Trigonal BaLa2FeO6 from first principles

BaLa2FeO6 was derived from SrLa2FeO6 (R-3; itself made from CaLa2FeO6 by substitution) by replacing Sr by Ba.

The geometry is from PBEsol (VASP, 520 eV cutoff) under symmetry constraints. Single-point runs followed with rSCAN (GPAW). Values from the machine-learned potential PET-OMat-S follow a separate relaxation.

Computing times, on virtual CPUs of a shared server
Method | k-points | One run
PBEsol (VASP) | 6×6×6 | not given
rSCAN (GPAW) | 6×6×6 | 20 min on 8 CPUs
PET-OMat-S | n/a | under 1 s on 1 CPU
One run is the wall time to compute the 10-atom cell from scratch, at fixed geometry with those k-points, plus any analysis of its bands, orbitals and charges, which differs between methods.

A machine-learned potential finds that this structure, once disturbed, distorts and gains at least 6 meV per atom. The spins were started parallel, and another order may lie lower.

Property | PBEsol | PET-OMat-S | rSCAN
Band gap (eV) | 0.03 | n/a | 0.00
Formation energy (eV/atom) | −2.579 | n/a | n/a
Spin moment per atom (μB) | 0.20 | n/a | 0.40
Volume per atom (Å³) | 14.84 | 16.36 | n/a

The PBEsol gap is so narrow that the bands may be crossed or inverted.

At 0 K, PET-OMat-S finds it unstable against strain.

The crystal is trigonal (R-3). Its primitive cell in fractional coordinates:
a, b, c = 5.749, 5.749, 5.749 Å; α, β, γ = 64.77°, 64.77°, 64.77°
O 0.826 0.3323 0.0857
O 0.0857 0.826 0.3323
O 0.3323 0.0857 0.826
O 0.174 0.6677 0.9143
O 0.6677 0.9143 0.174
O 0.9143 0.174 0.6677
Fe 0 0 0
Ba 0.5 0.5 0.5
La 0.777 0.777 0.777
La 0.223 0.223 0.223

Ba has 6 O at 2.59 Å; La has 6 O at 2.39 to 2.47 Å; Fe has 6 O at 1.91 Å.